Relaxed structures: BaZrO3

In BaZrO3, every Zr atom was replaced by Ti or Pb. Each began in the structure of BaZrO3, and the atoms and the lattice relaxed within its symmetry.

BaZrO3 (I4/mcm), relaxed in rev-vdW-DF2 (CP2K):
{"group": "I4/mcm", "cell": {"a": 5.983, "c": 8.467}, "sites": [["Ba", "4b", 0, 0.5, 0.25], ["O", "4a", 0, 0, 0.25], ["O", "8h", 0.2427, 0.2573, 0.5], ["Zr", "4c", 0, 0, 0]]}

BaTiO3 (Pm-3m), unstable to distortion according to a learned potential, relaxed in HSE06 (our DFT code):
{"group": "Pm-3m", "cell": {"a": 3.977}, "sites": [["Ba", "1b", 0.5, 0.5, 0.5], ["O", "3d", 0, 0, 0.5], ["Ti", "1a", 0, 0, 0]]}

BaPbO3 (I4/mcm), relaxed in HSE06 (our DFT code):
{"group": "I4/mcm", "cell": {"a": 5.99, "c": 8.651}, "sites": [["Ba", "4b", 0, 0.5, 0.25], ["O", "4a", 0, 0, 0.25], ["O", "8h", 0.2035, 0.2965, 0.5], ["Pb", "4c", 0, 0, 0]]}

BaPbO3 (I4/mcm), relaxed in optPBE-vdW (VASP):
{"group": "I4/mcm", "cell": {"a": 6.088, "c": 8.886}, "sites": [["Ba", "4b", 0, 0.5, 0.25], ["O", "4a", 0, 0, 0.25], ["O", "8h", 0.1934, 0.3066, 0.5], ["Pb", "4c", 0, 0, 0]]}

BaPbO3 (I4/mcm), relaxed in rev-vdW-DF2 (CP2K):
{"group": "I4/mcm", "cell": {"a": 6.108, "c": 8.933}, "sites": [["Ba", "4b", 0, 0.5, 0.25], ["O", "4a", 0, 0, 0.25], ["O", "8h", 0.1935, 0.3065, 0.5], ["Pb", "4c", 0, 0, 0]]}

BaPbO3 (I4/mcm), held on the lattice of BaZrO3, relaxed in HSE06 (our DFT code):
{"group": "I4/mcm", "cell": {"a": 5.927, "c": 8.386}, "sites": [["Ba", "4b", 0, 0.5, 0.25], ["O", "4a", 0, 0, 0.25], ["O", "8h", 0.2057, 0.2943, 0.5], ["Pb", "4c", 0, 0, 0]]}

BaPbO3 (I4/mcm), held on the lattice of BaZrO3, relaxed in PBEsol (our DFT code):
{"group": "I4/mcm", "cell": {"a": 5.897, "c": 8.38}, "sites": [["Ba", "4b", 0, 0.5, 0.25], ["O", "4a", 0, 0, 0.25], ["O", "8h", 0.1977, 0.3023, 0.5], ["Pb", "4c", 0, 0, 0]]}

BaPbO3 (I4/mcm), held on the lattice of BaZrO3, relaxed in r2SCAN (our DFT code):
{"group": "I4/mcm", "cell": {"a": 5.945, "c": 8.412}, "sites": [["Ba", "4b", 0, 0.5, 0.25], ["O", "4a", 0, 0, 0.25], ["O", "8h", 0.2054, 0.2946, 0.5], ["Pb", "4c", 0, 0, 0]]}
